Relaxed structures: In2Ga2As3Sb

In In2Ga2As3Sb, a fraction x of the Ga atoms was replaced by Al. Every composition used one cell of 8 atoms with 2 of these sites, and the atoms and the lattice relaxed.

In2Ga2As3Sb (Amm2), relaxed in PBEsol (GPAW):
{"group": "Amm2", "cell": {"a": 4.219, "b": 8.478, "c": 12.033}, "sites": [["As", "2b", 0.5, 0, 0.1345], ["As", "4d", 0, 0.2486, 0.8665], ["Ga", "4e", 0.5, 0.2412, 0.2536], ["In", "2a", 0, 0, 0.0011], ["In", "2a", 0, 0, 0.4898], ["Sb", "2b", 0.5, 0, 0.6344]]}

In2AlGaAs3Sb (Pm), relaxed in LDA (VASP):
{"group": "Pm", "cell": {"a": 7.292, "b": 4.186, "c": 7.301, "beta": 109.48}, "sites": [["Al", "1b", 0.4933, 0.5, 0.9835], ["As", "1a", 0.1154, 0, 0.3844], ["As", "1a", 0.6178, 0, 0.8866], ["As", "1b", 0.1338, 0.5, 0.8639], ["Ga", "1b", 0.0122, 0.5, 0.5055], ["In", "1a", 0.0017, 0, 0.0004], ["In", "1a", 0.4911, 0, 0.5114], ["Sb", "1b", 0.6347, 0.5, 0.3643]]}

In2AlGaAs3Sb (Pm), relaxed in PBEsol (GPAW):
{"group": "Pm", "cell": {"a": 7.346, "b": 4.22, "c": 7.358, "beta": 109.5}, "sites": [["Al", "1b", 0.4936, 0.5, 0.9841], ["As", "1a", 0.1161, 0, 0.3834], ["As", "1a", 0.6177, 0, 0.8866], ["As", "1b", 0.1342, 0.5, 0.8651], ["Ga", "1b", 0.0115, 0.5, 0.5051], ["In", "1a", 0.0018, 0, 0.0003], ["In", "1a", 0.4915, 0, 0.5114], ["Sb", "1b", 0.6336, 0.5, 0.3639]]}
